Relaxed structures: CdZn3Te4

Films of CdZn3Te4 with (11-20) faces were cut to different thicknesses. Each has the bulk's composition, and bare surfaces. Indices refer to the conventional cell of the ordered crystal (R3m). On the cubic axes of the simpler crystal in which Zn and Cd aren't told apart, (11-20) is of the type {110}. The in-plane lattice was held at the bulk's, and all atoms relaxed.

CdZn3Te4 (R3m), relaxed in HSE06:
{"group": "R3m", "cell": {"a": 4.414, "c": 43.447}, "sites": [["Cd", "3a", 0, 0, 0.876], ["Te", "3a", 0, 0, 0.1835], ["Te", "3a", 0, 0, 0.4362], ["Te", "3a", 0, 0, 0.6886], ["Te", "3a", 0, 0, 0.941], ["Zn", "3a", 0, 0, 0.1224], ["Zn", "3a", 0, 0, 0.3749], ["Zn", "3a", 0, 0, 0.6273]]}

The (11-20) surface of CdZn3Te4 (R3m), 4.4 Å film, relaxed in HSE06:
16
Lattice="14.7051 -0.0016 0 -1.3242 7.5299 0 0 0 15.1788" pbc="T T F"
Te 7.112 4.972 6.103
Te 0.611 1.2 6.336
Te 11.384 3.021 6.312
Te 3.24 6.912 6.336
Cd 8.747 3.026 7.243
Zn 4.737 4.942 7.188
Zn 12.882 1.105 7.28
Zn 0.803 6.818 7.268
Zn 1.465 3.053 7.911
Zn 12.22 4.87 7.899
Cd 8.085 6.791 7.936
Zn 5.399 1.177 7.991
Te 3.903 3.147 8.843
Te -0.051 4.965 8.843
Te 10.722 6.786 8.867
Te 7.774 1.207 9.076

The (11-20) surface of CdZn3Te4 (R3m), 4.4 Å film, relaxed in PBEsol:
16
Lattice="14.5257 0 0 -1.3073 7.4336 0 0 0 15.1788" pbc="T T F"
Te 7.018 4.902 6.095
Te 0.605 1.187 6.334
Te 11.247 2.982 6.311
Te 3.202 6.824 6.332
Zn 4.68 4.88 7.199
Zn 12.728 1.095 7.291
Cd 8.639 2.986 7.261
Zn 0.796 6.736 7.278
Zn 1.45 3.02 7.9
Zn 12.075 4.812 7.888
Cd 7.985 6.703 7.918
Zn 5.334 1.163 7.979
Te 3.855 3.108 8.846
Te -0.049 4.904 8.845
Te 10.594 6.699 8.867
Te 7.672 1.185 9.084

The (11-20) surface of CdZn3Te4 (R3m), 4.4 Å film, relaxed in r2SCAN:
16
Lattice="14.6605 0.0026 0 -1.3181 7.495 0 0 0 15.1788" pbc="T T F"
Te 7.077 4.943 6.088
Te 0.612 1.194 6.345
Te 11.354 3 6.322
Te 3.231 6.887 6.344
Zn 4.724 4.928 7.189
Zn 12.852 1.102 7.289
Cd 8.717 3.017 7.262
Zn 0.808 6.794 7.277
Zn 1.467 3.046 7.902
Zn 12.193 4.849 7.89
Cd 8.058 6.764 7.917
Zn 5.383 1.18 7.99
Te 3.891 3.14 8.834
Te -0.048 4.941 8.833
Te 10.695 6.748 8.857
Te 7.736 1.195 9.091

The (11-20) surface of CdZn3Te4 (R3m), 6.5 Å film, relaxed in HSE06:
24
Lattice="14.7051 -0.0016 0 -1.3242 7.5299 0 0 0 17.3576" pbc="T T F"
Te 7.187 5.193 6.154
Te 11.523 3.264 6.349
Te 0.7 1.378 6.378
Te 3.297 7.04 6.364
Cd 8.799 3.046 6.811
Zn 4.727 4.94 6.947
Zn 12.892 1.15 6.999
Zn 0.791 6.817 6.993
Zn 5.162 0.721 8.679
Te 7.796 1.241 8.679
Zn 1.27 2.615 8.679
Te 3.92 3.137 8.679
Zn 12.022 4.468 8.679
Te -0.035 4.989 8.679
Cd 7.872 6.311 8.679
Te 10.712 6.849 8.679
Zn 12.892 1.15 10.359
Zn 4.727 4.94 10.411
Zn 0.791 6.817 10.365
Cd 8.799 3.046 10.546
Te 0.7 1.378 10.979
Te 11.523 3.264 11.009
Te 3.297 7.04 10.993
Te 7.187 5.193 11.204

The (11-20) surface of CdZn3Te4 (R3m), 6.5 Å film, relaxed in PBEsol:
24
Lattice="14.5257 0 0 -1.3073 7.4336 0 0 0 17.3576" pbc="T T F"
Te 7.093 5.137 6.161
Te 0.694 1.366 6.396
Te 11.396 3.231 6.365
Te 3.262 6.958 6.379
Cd 8.698 3.024 6.867
Zn 4.674 4.886 6.997
Zn 0.79 6.742 7.047
Zn 12.739 1.144 7.056
Zn 5.085 0.699 8.679
Te 7.686 1.206 8.679
Zn 1.247 2.569 8.679
Te 3.863 3.081 8.679
Zn 11.874 4.397 8.679
Te -0.038 4.909 8.679
Cd 7.765 6.199 8.679
Te 10.573 6.74 8.679
Zn 12.739 1.144 10.302
Zn 0.79 6.742 10.31
Zn 4.674 4.886 10.36
Cd 8.698 3.024 10.49
Te 0.694 1.366 10.962
Te 11.396 3.231 10.992
Te 3.262 6.958 10.979
Te 7.093 5.137 11.197

The (11-20) surface of CdZn3Te4 (R3m), 6.5 Å film, relaxed in r2SCAN:
24
Lattice="14.6605 0.0026 0 -1.3181 7.495 0 0 0 17.3576" pbc="T T F"
Te 7.151 5.169 6.145
Te 0.699 1.37 6.389
Te 11.502 3.252 6.358
Te 3.284 7.008 6.372
Cd 8.779 3.042 6.835
Zn 12.863 1.156 7.033
Zn 4.714 4.929 6.972
Zn 0.796 6.796 7.025
Zn 5.136 0.716 8.679
Te 7.758 1.226 8.679
Zn 1.267 2.602 8.679
Te 3.905 3.122 8.679
Zn 11.992 4.448 8.679
Te -0.032 4.962 8.679
Cd 7.839 6.259 8.679
Te 10.68 6.813 8.679
Zn 12.863 1.156 10.325
Zn 0.796 6.796 10.333
Zn 4.714 4.929 10.386
Cd 8.779 3.042 10.522
Te 0.699 1.37 10.968
Te 11.502 3.252 11
Te 3.284 7.008 10.985
Te 7.151 5.169 11.213

The (11-20) surface of CdZn3Te4 (R3m), 8.7 Å film, relaxed in HSE06:
32
Lattice="14.7051 -0.0016 0 -1.3242 7.5299 0 0 0 19.5365" pbc="T T F"
Te 7.159 5.151 6.01
Te 0.708 1.382 6.338
Te 11.529 3.277 6.317
Te 3.292 7.038 6.342
Cd 8.815 3.114 6.898
Zn 4.755 4.977 7.002
Zn 12.929 1.214 7.083
Zn 0.809 6.868 7.096
Cd 7.947 6.43 8.379
Zn 1.308 2.707 8.539
Zn 5.213 0.815 8.551
Zn 12.057 4.567 8.552
Te 7.835 1.296 8.745
Te 3.941 3.191 8.728
Te 10.746 6.919 8.735
Te -0.011 5.048 8.769
Te 0.651 1.283 10.767
Te 11.408 3.154 10.801
Te 7.173 5.061 10.791
Te 3.278 6.956 10.808
Zn 12.719 0.802 10.984
Zn 4.551 4.58 10.986
Zn 0.646 6.472 10.998
Cd 8.609 2.665 11.158
Zn 1.471 3.103 12.441
Zn 5.417 1.212 12.535
Zn 12.266 4.979 12.453
Cd 8.153 6.879 12.638
Te 3.954 3.273 13.194
Te 0.046 5.147 13.199
Te 10.867 7.041 13.219
Te 7.821 1.386 13.527

The (11-20) surface of CdZn3Te4 (R3m), 8.7 Å film, relaxed in PBEsol:
32
Lattice="14.5257 0 0 -1.3073 7.4336 0 0 0 19.5365" pbc="T T F"
Te 7.063 5.085 6.019
Te 0.704 1.372 6.368
Te 11.399 3.248 6.352
Te 3.256 6.956 6.374
Cd 8.713 3.097 6.972
Zn 12.778 1.213 7.142
Zn 4.704 4.923 7.054
Zn 0.806 6.793 7.155
Cd 7.848 6.327 8.379
Zn 5.141 0.797 8.574
Zn 1.289 2.665 8.559
Zn 11.909 4.503 8.579
Te 3.889 3.142 8.744
Te 7.732 1.266 8.772
Te -0.012 4.975 8.789
Te 10.613 6.823 8.752
Te 0.641 1.259 10.747
Te 11.267 3.106 10.784
Te 7.078 4.983 10.765
Te 3.235 6.859 10.793
Zn 12.563 0.786 10.958
Zn 4.487 4.513 10.962
Zn 0.635 6.382 10.977
Cd 8.501 2.61 11.158
Zn 1.46 3.077 12.381
Zn 12.124 4.93 12.395
Zn 5.358 1.206 12.483
Cd 8.059 6.814 12.564
Te 3.91 3.239 13.162
Te 0.051 5.089 13.169
Te 10.745 6.965 13.185
Te 7.717 1.368 13.517

The (11-20) surface of CdZn3Te4 (R3m), 8.7 Å film, relaxed in r2SCAN:
32
Lattice="14.6605 0.0026 0 -1.3181 7.495 0 0 0 19.5365" pbc="T T F"
Te 7.121 5.123 5.997
Te 11.508 3.269 6.336
Te 0.709 1.377 6.355
Te 3.281 7.009 6.361
Cd 8.795 3.117 6.93
Zn 4.743 4.964 7.022
Zn 12.901 1.222 7.113
Zn 0.814 6.847 7.126
Cd 7.921 6.385 8.369
Zn 5.189 0.809 8.567
Zn 1.305 2.691 8.552
Zn 12.026 4.547 8.568
Te 3.926 3.175 8.726
Te 10.718 6.887 8.735
Te 7.801 1.282 8.753
Te -0.008 5.022 8.772
Te 0.651 1.275 10.764
Te 11.377 3.139 10.801
Te 7.142 5.03 10.784
Te 3.267 6.923 10.81
Zn 12.686 0.799 10.968
Zn 4.53 4.556 10.969
Zn 0.646 6.439 10.985
Cd 8.58 2.637 11.167
Zn 1.473 3.1 12.411
Zn 12.242 4.97 12.424
Zn 5.402 1.217 12.514
Cd 8.136 6.865 12.606
Te 3.94 3.261 13.175
Te 0.05 5.125 13.181
Te 10.849 7.016 13.2
Te 7.78 1.375 13.54

The (11-20) surface of CdZn3Te4 (R3m), 10.9 Å film, relaxed in HSE06:
40
Lattice="14.7051 -0.0016 0 -1.3242 7.5299 0 0 0 21.7153" pbc="T T F"
Te 7.169 5.214 6.012
Te 11.564 3.324 6.33
Te 3.3 7.063 6.35
Te 0.729 1.424 6.375
Cd 8.835 3.154 6.785
Zn 4.76 4.994 6.973
Zn 12.939 1.239 7.058
Zn 0.816 6.886 7.063
Cd 7.95 6.431 8.433
Zn 5.201 0.818 8.589
Te 7.825 1.303 8.575
Zn 1.309 2.71 8.616
Zn 12.072 4.577 8.606
Te 3.944 3.199 8.691
Te -0.003 5.058 8.719
Te 10.754 6.929 8.688
Zn 12.727 0.838 10.858
Te 0.67 1.331 10.858
Cd 8.662 2.705 10.858
Te 11.458 3.21 10.858
Zn 4.581 4.628 10.858
Te 7.201 5.117 10.858
Zn 0.657 6.51 10.858
Te 3.29 6.996 10.858
Te 3.944 3.199 13.024
Te -0.003 5.058 12.997
Te 10.754 6.929 13.027
Zn 5.201 0.818 13.126
Te 7.825 1.303 13.141
Zn 1.309 2.71 13.099
Zn 12.072 4.577 13.11
Cd 7.95 6.431 13.282
Zn 12.939 1.239 14.657
Zn 4.76 4.994 14.743
Zn 0.816 6.886 14.652
Cd 8.835 3.154 14.931
Te 0.729 1.424 15.34
Te 11.564 3.324 15.385
Te 3.3 7.063 15.365
Te 7.169 5.214 15.704

The (11-20) surface of CdZn3Te4 (R3m), 10.9 Å film, relaxed in PBEsol:
40
Lattice="14.5257 0 0 -1.3073 7.4336 0 0 0 21.7153" pbc="T T F"
Te 7.073 5.156 6.041
Te 0.725 1.416 6.422
Te 11.437 3.295 6.378
Te 3.265 6.981 6.395
Cd 8.734 3.139 6.867
Zn 4.708 4.939 7.043
Zn 12.788 1.236 7.135
Zn 0.815 6.811 7.137
Cd 7.85 6.331 8.454
Zn 5.128 0.801 8.624
Te 7.719 1.276 8.602
Zn 11.927 4.514 8.641
Zn 1.289 2.67 8.651
Te 3.891 3.15 8.722
Te 10.622 6.83 8.721
Te -0.003 4.986 8.751
Zn 12.57 0.824 10.858
Te 0.659 1.308 10.858
Cd 8.561 2.661 10.858
Te 11.324 3.166 10.858
Zn 4.521 4.565 10.858
Te 7.106 5.047 10.858
Zn 0.651 6.427 10.858
Te 3.249 6.901 10.858
Te 3.891 3.15 12.993
Te -0.003 4.986 12.964
Te 10.622 6.83 12.994
Zn 5.128 0.801 13.092
Te 7.719 1.276 13.113
Zn 1.289 2.67 13.064
Zn 11.927 4.514 13.075
Cd 7.85 6.331 13.261
Zn 12.788 1.236 14.58
Zn 0.815 6.811 14.578
Zn 4.708 4.939 14.672
Cd 8.734 3.139 14.848
Te 0.725 1.416 15.293
Te 11.437 3.295 15.337
Te 3.265 6.981 15.321
Te 7.073 5.156 15.674

The (11-20) surface of CdZn3Te4 (R3m), 10.9 Å film, relaxed in r2SCAN:
40
Lattice="14.6605 0.0026 0 -1.3181 7.495 0 0 0 21.7153" pbc="T T F"
Te 7.13 5.19 6.005
Te 0.73 1.419 6.398
Te 11.544 3.315 6.353
Te 3.286 7.031 6.371
Cd 8.816 3.159 6.817
Zn 4.748 4.982 7.003
Zn 12.912 1.247 7.098
Zn 0.82 6.865 7.102
Cd 7.925 6.389 8.431
Zn 5.176 0.814 8.603
Te 7.788 1.292 8.578
Zn 1.307 2.697 8.632
Zn 12.044 4.559 8.621
Te 3.93 3.185 8.7
Te 0.001 5.033 8.731
Te 10.728 6.897 8.698
Zn 12.693 0.835 10.858
Te 0.669 1.321 10.858
Cd 8.64 2.682 10.858
Te 11.432 3.196 10.858
Zn 4.564 4.606 10.858
Te 7.171 5.09 10.858
Zn 0.659 6.48 10.858
Te 3.279 6.962 10.858
Te 3.93 3.185 13.015
Te 0.001 5.033 12.985
Te 10.728 6.897 13.017
Zn 5.176 0.814 13.112
Te 7.788 1.292 13.138
Zn 1.307 2.697 13.083
Zn 12.044 4.559 13.094
Cd 7.925 6.389 13.285
Zn 12.912 1.247 14.617
Zn 0.82 6.865 14.613
Zn 4.748 4.982 14.713
Cd 8.816 3.159 14.898
Te 0.73 1.419 15.317
Te 3.286 7.031 15.345
Te 11.544 3.315 15.363
Te 7.13 5.19 15.71
